Relaxed structures: Cu2NiSn

Films of Cu2NiSn with (001) faces were cut to different thicknesses. Each has the bulk's composition, and bare surfaces. Indices refer to the conventional cell of the ordered crystal (Cmcm). On the hexagonal axes of the simpler crystal in which Ni and Cu aren't told apart, (001) is of the type {0001}. The in-plane lattice was held at the bulk's, and all atoms relaxed.

The (001) surface of Cu2NiSn (Cmcm), 4.3 Å film, relaxed in PBE (GPAW):
8
Lattice="5.5108 0.0027 0 -2.6505 4.7077 0 0 0 15.1532" pbc="T T F"
Sn 0.088 3.149 6.198
Cu 4.218 0.819 6.53
Cu 2.888 3.182 6.53
Ni 1.507 0.849 6.766
Ni 1.353 3.862 8.387
Cu -0.027 1.528 8.623
Cu -1.358 3.892 8.623
Sn 2.772 1.561 8.955

The (001) surface of Cu2NiSn (Cmcm), 6.5 Å film, relaxed in PBE (GPAW):
12
Lattice="5.5108 0.0027 0 -2.6505 4.7077 0 0 0 17.3064" pbc="T T F"
Sn 0.117 3.166 6.257
Cu 4.249 0.777 6.524
Cu 2.868 3.23 6.524
Ni 1.39 0.783 6.61
Cu 0.005 1.527 8.653
Sn 2.757 1.552 8.653
Cu -1.342 3.92 8.653
Ni 1.417 3.898 8.653
Ni 1.39 0.783 10.696
Cu 4.249 0.777 10.782
Cu 2.868 3.23 10.782
Sn 0.117 3.166 11.049

The (001) surface of Cu2NiSn (Cmcm), 8.6 Å film, relaxed in PBE (GPAW):
16
Lattice="5.5108 0.0027 0 -2.6505 4.7077 0 0 0 19.4597" pbc="T T F"
Sn 0.099 3.156 6.241
Cu 4.232 0.781 6.515
Cu 2.863 3.213 6.515
Ni 1.395 0.786 6.614
Cu -0.012 1.476 8.647
Cu -1.395 3.932 8.647
Ni 1.435 3.908 8.597
Sn 2.732 1.538 8.672
Cu 4.255 0.779 10.813
Sn 0.129 3.172 10.788
Cu 2.873 3.234 10.813
Ni 1.426 0.803 10.862
Ni 1.465 3.925 12.846
Cu -0.003 1.497 12.945
Cu -1.372 3.929 12.945
Sn 2.761 1.555 13.219
